Relaxed structures: TiNbSi2

A uniaxial stress strained TiNbSi2 along [010]. Positive strain is tensile. Indices refer to the conventional cell of the ordered crystal (Immm). The atoms and the rest of the lattice relaxed, so that the only stress is the imposed one.

TiNbSi2 (Immm), -1.2% uniaxial strain along [010], relaxed in PBEsol:
{"group": "Immm", "cell": {"a": 3.544, "b": 4.425, "c": 7.531}, "sites": [["Nb", "2a", 0, 0, 0], ["Si", "4j", 0, 0.5, 0.2458], ["Ti", "2c", 0, 0, 0.5]]}

TiNbSi2 (Immm), -2.4% uniaxial strain along [010], relaxed in PBEsol:
{"group": "Immm", "cell": {"a": 3.55, "b": 4.371, "c": 7.563}, "sites": [["Nb", "2a", 0, 0, 0], ["Si", "4j", 0, 0.5, 0.2461], ["Ti", "2c", 0, 0, 0.5]]}

TiNbSi2 (Immm), -3.6% uniaxial strain along [010], relaxed in PBEsol:
{"group": "Immm", "cell": {"a": 3.556, "b": 4.317, "c": 7.602}, "sites": [["Nb", "2a", 0, 0, 0], ["Si", "4j", 0, 0.5, 0.2464], ["Ti", "2c", 0, 0, 0.5]]}

TiNbSi2 (Immm), -3.6% uniaxial strain along [010], other dimensions held, relaxed in PBEsol:
{"group": "Immm", "cell": {"a": 3.537, "b": 4.317, "c": 7.503}, "sites": [["Nb", "2a", 0, 0, 0], ["Si", "4j", 0, 0.5, 0.2461], ["Ti", "2c", 0, 0, 0.5]]}
